Magnetic moments of VMnSi3 (Cmcm)

The starting structure is that of V2B3 (Cmcm), with the V on one of its sites replaced by Mn, and B replaced by Si.

VASP relaxed the atoms and the lattice in PBE, with PBE PAW potentials (Si, V_pv, Mn_pv), a 520 eV cutoff, Gaussian smearing of 0.1 eV and 6×10×10 k-points along the computed cell's own vectors. The spins are collinear and spin–orbit coupling is left out, so no moment has an orbital part. An atom's moment is the part within a sphere round it, so the atoms' moments needn't add up to the cell's. In a test, such moments on V to Ni lay typically 0.2 to 0.4 μB from measured ordered moments. In a test, a search of spin orders like the one below ended with antiparallel spins for three in four known antiferromagnets, and with parallel ones for seven in eight ferromagnets.

Computing times, on virtual CPUs of a shared Intel Xeon server
Method | k-points | Work | Runs | Total CPU time
PBE (VASP) | 6×10×10 | 1 cell of 10 atoms, relaxed | 10 | 5.8 h
A total includes any relaxation, mostly from another method's geometry, and further runs for band edges, spin states, other properties or references, whose cells and meshes can differ.

A machine-learned potential finds that the relaxed structure, once disturbed, distorts and gains about 254 meV per atom or more. The atoms moved far, or the cell changed much in shape, as it relaxed. So its bonds may not be those of the starting structure. The PBE formation energy is against the pure elements, each relaxed by the same method, and has no fitted corrections. In a test on known compounds, such values lay typically 0.05 eV per atom from measured enthalpies, and over 0.18 in one case of ten. It doesn't show whether the crystal is stable against other compounds.

The crystal is orthorhombic, Cmcm (No. 63), with a = 2.636 Å, b = 25.011 Å, c = 4.163 Å. These and the sites are of the conventional cell, and the computed one has 10 atoms.

Element | Site | Position | Spin moment in PBE (μB)
Si | 4c | 0, 0.1895, 1/4 | −0.02
Si | 4c | 0, 0.1251, 3/4 | −0.04
Si | 4c | 0, 0.0280, 3/4 | 0.01
V | 4c | 0, 0.2876, 1/4 | −0.10
Mn | 4c | 0, 0.6072, 1/4 | 2.38

Net spin moment of the 10-atom cell: PBE gives 4.45 μB
Formation energy: PBE gives −0.028 eV/atom
Volume: PBE gives 13.72 Å³ per atom

In PBE the state given has parallel spins, and no gap or one of under 0.1 eV. Its spins started with sizes of 2.5 μB on V and 4 μB on Mn. The crystal was first relaxed from a start with parallel spins, and two other patterns of signs were then tried at that geometry. The first state is the one given. The nearest other had antiparallel spins that cancel, and lay 4 meV per atom of Mn above it. So small a difference leaves the true order open. The relaxation kept the symmetry of the atoms and their starting spins. Any distortions of under 0.02 Å were then averaged out.